Relaxed structures: KTlCdSnTe4

Films of KTlCdSnTe4 were cut with (001) or (010) faces. Each has the bulk's composition, and bare surfaces. Indices refer to the conventional cell of the ordered crystal (I222). On the tetragonal axes of the simpler crystal in which K and Tl aren't told apart, (001) is of the type {100} and (010) is of the type {100}. The in-plane lattice was held at the bulk's, and all atoms relaxed.

The (001) surface of KTlCdSnTe4 (I222), 12.7 Å film, relaxed in HSE06:
24
Lattice="7.3498 0 0 0 8.6307 0 0 0 24.5721" pbc="T T F"
Te 5.636 1.556 6.384
Te 1.714 7.075 6.384
Cd 3.675 0 7.747
Sn 0 0 7.866
K 3.675 4.315 7.902
Tl 0 4.315 8.33
Te 1.775 1.495 9.407
Te 5.574 7.136 9.407
Te 5.423 2.789 10.773
Te 1.927 5.842 10.773
K 0 0 12.286
Tl 3.675 0 12.286
Cd 0 4.315 12.286
Sn 3.675 4.315 12.286
Te 1.927 2.789 13.799
Te 5.423 5.842 13.799
Te 5.574 1.495 15.165
Te 1.775 7.136 15.165
Tl 0 4.315 16.242
Sn 0 0 16.706
K 3.675 4.315 16.67
Cd 3.675 0 16.825
Te 1.714 1.556 18.188
Te 5.636 7.075 18.188

The (001) surface of KTlCdSnTe4 (I222), 12.7 Å film, relaxed in PBEsol:
24
Lattice="7.1807 0 0 0 8.3931 0 0 0 24.5721" pbc="T T F"
Te 5.506 1.544 6.481
Te 1.675 6.849 6.481
Cd 3.59 0 7.868
K 3.59 4.197 7.944
Sn 0 0 8.023
Tl 0 4.197 8.401
Te 1.786 1.515 9.557
Te 5.395 6.878 9.557
Te 5.324 2.653 10.741
Te 1.857 5.74 10.741
K 0 0 12.286
Tl 3.59 0 12.286
Cd 0 4.197 12.286
Sn 3.59 4.197 12.286
Te 1.857 2.653 13.831
Te 5.324 5.74 13.831
Te 5.395 1.515 15.015
Te 1.786 6.878 15.015
Tl 0 4.197 16.171
Sn 0 0 16.549
K 3.59 4.197 16.628
Cd 3.59 0 16.704
Te 1.675 1.544 18.091
Te 5.506 6.849 18.091

The (001) surface of KTlCdSnTe4 (I222), 12.7 Å film, relaxed in r2SCAN:
24
Lattice="7.3417 0 0 0 8.6215 0 0 0 24.5721" pbc="T T F"
Te 5.623 1.56 6.383
Te 1.718 7.062 6.383
Cd 3.671 0 7.763
Sn 0 0 7.872
K 3.671 4.311 7.909
Tl 0 4.311 8.327
Te 1.781 1.505 9.422
Te 5.561 7.116 9.422
Te 5.425 2.775 10.765
Te 1.916 5.847 10.765
K 0 0 12.286
Tl 3.671 0 12.286
Cd 0 4.311 12.286
Sn 3.671 4.311 12.286
Te 1.916 2.775 13.807
Te 5.425 5.847 13.807
Te 5.561 1.505 15.15
Te 1.781 7.116 15.15
Tl 0 4.311 16.245
Sn 0 0 16.7
K 3.671 4.311 16.663
Cd 3.671 0 16.81
Te 1.718 1.56 18.19
Te 5.623 7.062 18.19
